Relaxed structures: MnCo2Si

Biaxial strain was applied to MnCo2Si in the (001) plane. Positive strain is tensile. The atoms and the rest of the lattice relaxed, so that the only stress is the imposed one.

MnCo2Si (Fm-3m), spin-polarized, relaxed in TM (VASP):
{"group": "Fm-3m", "cell": {"a": 5.571}, "sites": [["Co", "8c", 0.25, 0.25, 0.25], ["Mn", "4a", 0, 0, 0], ["Si", "4b", 0, 0, 0.5]]}

MnCo2Si (Fm-3m), -2.4% biaxial strain in the (001) plane, spin-polarized, relaxed in PBEsol (Quantum ESPRESSO):
{"group": "I4/mmm", "cell": {"a": 3.836, "c": 5.723}, "sites": [["Co", "4d", 0, 0.5, 0.25], ["Mn", "2a", 0, 0, 0], ["Si", "2b", 0, 0, 0.5]]}

MnCo2Si (Fm-3m), -2.4% biaxial strain in the (001) plane, spin-polarized, relaxed in LDA (our DFT code):
{"group": "I4/mmm", "cell": {"a": 3.8, "c": 5.684}, "sites": [["Co", "4d", 0, 0.5, 0.25], ["Mn", "2a", 0, 0, 0], ["Si", "2b", 0, 0, 0.5]]}

MnCo2Si (Fm-3m), -2.4% biaxial strain in the (001) plane, spin-polarized, relaxed in r2SCAN (our DFT code):
{"group": "I4/mmm", "cell": {"a": 3.854, "c": 5.732}, "sites": [["Co", "4d", 0, 0.5, 0.25], ["Mn", "2a", 0, 0, 0], ["Si", "2b", 0, 0, 0.5]]}

MnCo2Si (Fm-3m), -2.4% biaxial strain in the (001) plane, spin-polarized, relaxed in TM (VASP):
{"group": "I4/mmm", "cell": {"a": 3.845, "c": 5.727}, "sites": [["Co", "4d", 0, 0.5, 0.25], ["Mn", "2a", 0, 0, 0], ["Si", "2b", 0, 0, 0.5]]}

MnCo2Si (Fm-3m), -1.2% biaxial strain in the (001) plane, spin-polarized, relaxed in PBEsol (Quantum ESPRESSO):
{"group": "I4/mmm", "cell": {"a": 3.883, "c": 5.636}, "sites": [["Co", "4d", 0, 0.5, 0.25], ["Mn", "2a", 0, 0, 0], ["Si", "2b", 0, 0, 0.5]]}

MnCo2Si (Fm-3m), -1.2% biaxial strain in the (001) plane, spin-polarized, relaxed in LDA (our DFT code):
{"group": "I4/mmm", "cell": {"a": 3.847, "c": 5.585}, "sites": [["Co", "4d", 0, 0.5, 0.25], ["Mn", "2a", 0, 0, 0], ["Si", "2b", 0, 0, 0.5]]}

MnCo2Si (Fm-3m), +1.2% biaxial strain in the (001) plane, spin-polarized, relaxed in PBEsol (Quantum ESPRESSO):
{"group": "I4/mmm", "cell": {"a": 3.977, "c": 5.487}, "sites": [["Co", "4d", 0, 0.5, 0.25], ["Mn", "2a", 0, 0, 0], ["Si", "2b", 0, 0, 0.5]]}

MnCo2Si (Fm-3m), +1.2% biaxial strain in the (001) plane, spin-polarized, relaxed in LDA (our DFT code):
{"group": "I4/mmm", "cell": {"a": 3.941, "c": 5.435}, "sites": [["Co", "4d", 0, 0.5, 0.25], ["Mn", "2a", 0, 0, 0], ["Si", "2b", 0, 0, 0.5]]}

MnCo2Si (Fm-3m), +1.2% biaxial strain in the (001) plane, spin-polarized, relaxed in r2SCAN (our DFT code):
{"group": "I4/mmm", "cell": {"a": 3.996, "c": 5.521}, "sites": [["Co", "4d", 0, 0.5, 0.25], ["Mn", "2a", 0, 0, 0], ["Si", "2b", 0, 0, 0.5]]}

MnCo2Si (Fm-3m), +1.2% biaxial strain in the (001) plane, spin-polarized, relaxed in TM (VASP):
{"group": "I4/mmm", "cell": {"a": 3.986, "c": 5.505}, "sites": [["Co", "4d", 0, 0.5, 0.25], ["Mn", "2a", 0, 0, 0], ["Si", "2b", 0, 0, 0.5]]}

MnCo2Si (Fm-3m), +2.4% biaxial strain in the (001) plane, spin-polarized, relaxed in PBEsol (Quantum ESPRESSO):
{"group": "I4/mmm", "cell": {"a": 4.025, "c": 5.421}, "sites": [["Co", "4d", 0, 0.5, 0.25], ["Mn", "2a", 0, 0, 0], ["Si", "2b", 0, 0, 0.5]]}

MnCo2Si (Fm-3m), +2.4% biaxial strain in the (001) plane, spin-polarized, relaxed in LDA (our DFT code):
{"group": "I4/mmm", "cell": {"a": 3.987, "c": 5.369}, "sites": [["Co", "4d", 0, 0.5, 0.25], ["Mn", "2a", 0, 0, 0], ["Si", "2b", 0, 0, 0.5]]}

MnCo2Si (Fm-3m), +2.4% biaxial strain in the (001) plane, spin-polarized, relaxed in r2SCAN (our DFT code):
{"group": "I4/mmm", "cell": {"a": 4.043, "c": 5.461}, "sites": [["Co", "4d", 0, 0.5, 0.25], ["Mn", "2a", 0, 0, 0], ["Si", "2b", 0, 0, 0.5]]}

MnCo2Si (Fm-3m), +2.4% biaxial strain in the (001) plane, spin-polarized, relaxed in TM (VASP):
{"group": "I4/mmm", "cell": {"a": 4.034, "c": 5.438}, "sites": [["Co", "4d", 0, 0.5, 0.25], ["Mn", "2a", 0, 0, 0], ["Si", "2b", 0, 0, 0.5]]}

MnCo2Si (Fm-3m), +2.4% biaxial strain in the (001) plane, other dimensions held, spin-polarized, relaxed in PBEsol (Quantum ESPRESSO):
{"group": "I4/mmm", "cell": {"a": 4.025, "c": 5.558}, "sites": [["Co", "4d", 0, 0.5, 0.25], ["Mn", "2a", 0, 0, 0], ["Si", "2b", 0, 0, 0.5]]}

MnCo2Si (Fm-3m), +2.4% biaxial strain in the (001) plane, other dimensions held, spin-polarized, relaxed in LDA (our DFT code):
{"group": "I4/mmm", "cell": {"a": 3.987, "c": 5.507}, "sites": [["Co", "4d", 0, 0.5, 0.25], ["Mn", "2a", 0, 0, 0], ["Si", "2b", 0, 0, 0.5]]}

MnCo2Si (Fm-3m), +2.4% biaxial strain in the (001) plane, other dimensions held, spin-polarized, relaxed in r2SCAN (our DFT code):
{"group": "I4/mmm", "cell": {"a": 4.043, "c": 5.584}, "sites": [["Co", "4d", 0, 0.5, 0.25], ["Mn", "2a", 0, 0, 0], ["Si", "2b", 0, 0, 0.5]]}

MnCo2Si (Fm-3m), +2.4% biaxial strain in the (001) plane, other dimensions held, spin-polarized, relaxed in TM (VASP):
{"group": "I4/mmm", "cell": {"a": 4.034, "c": 5.571}, "sites": [["Co", "4d", 0, 0.5, 0.25], ["Mn", "2a", 0, 0, 0], ["Si", "2b", 0, 0, 0.5]]}
